Crystal record: TaCrP (Pnma)

The starting structure is Materials Project mp-1095419.

Method
VASP relaxed the atoms and the lattice in PBE, with PBE PAW potentials (P, Cr_pv, Ta_pv), a 520 eV cutoff, Gaussian smearing of 0.1 eV and 4×8×4 k-points along the computed cell's own vectors. The spins are collinear and spin–orbit coupling is left out, so no moment has an orbital part. An atom's moment is the part within a sphere round it, so the atoms' moments needn't add up to the cell's. In a test, such moments on V to Ni lay typically 0.2 to 0.4 μB from measured ordered moments. In a test, a search of spin orders like the one below ended with antiparallel spins for three in four known antiferromagnets, and with parallel ones for seven in eight ferromagnets.

Computing times, on virtual CPUs of a shared Intel Xeon server
Method | k-points | Work | Runs | Total CPU time
PBE (VASP) | 4×8×4 | 1 cell of 12 atoms, relaxed | 7 | 4.9 h
A total includes any relaxation, mostly from another method's geometry, and further runs for band edges, spin states, other properties or references, whose cells and meshes can differ.

The PBE formation energy is against the pure elements, each relaxed by the same method, and has no fitted corrections. In a test on known compounds, such values lay typically 0.05 eV per atom from measured enthalpies, and over 0.18 in one case of ten. It doesn't show whether the crystal is stable against other compounds.

Results
Property | Method and value
Net spin moment of the 12-atom cell | PBE gives 5.53 μB
Formation energy | PBE gives −0.675 eV/atom
Volume | PBE gives 13.53 Å³ per atom

In PBE the state given has parallel spins, and no gap or one of under 0.1 eV. Its spins started with sizes of 3 μB on Cr. The crystal was first relaxed from a start with parallel spins, and two other patterns of signs were then tried at that geometry. The first state is the one given. The nearest other had antiparallel spins that cancel, and lay 11 meV per atom of Cr above it. An order that wasn't tried may lie lower. The relaxation kept the symmetry of the atoms and their starting spins. Any distortions of under 0.02 Å were then averaged out.

Structure
The crystal is orthorhombic, Pnma (No. 62), with a = 6.246 Å, b = 3.533 Å, c = 7.357 Å. These and the sites are of the conventional cell, and the computed one has 12 atoms.

Element | Site | Position | Spin moment in PBE (μB)
P | 4c | 0.2711, 1/4, 0.3675 | −0.02
Cr | 4c | 0.1448, 1/4, 0.0596 | 1.33
Ta | 4c | 0.0296, 1/4, 0.6719 | −0.01

Experiment
The measured lattice constant b is 3.4912 Å at 295 K (Paulsen et al., 2023; one of 2 reports), while PBE gives 3.533 Å. The measured lattice constant a is 6.2344 Å (Lomnytska et al., 2016; one of 2 reports), while PBE gives 6.246 Å. The measured lattice constant c is 7.3678 Å at 295 K (Paulsen et al., 2023; one of 2 reports), while PBE gives 7.357 Å.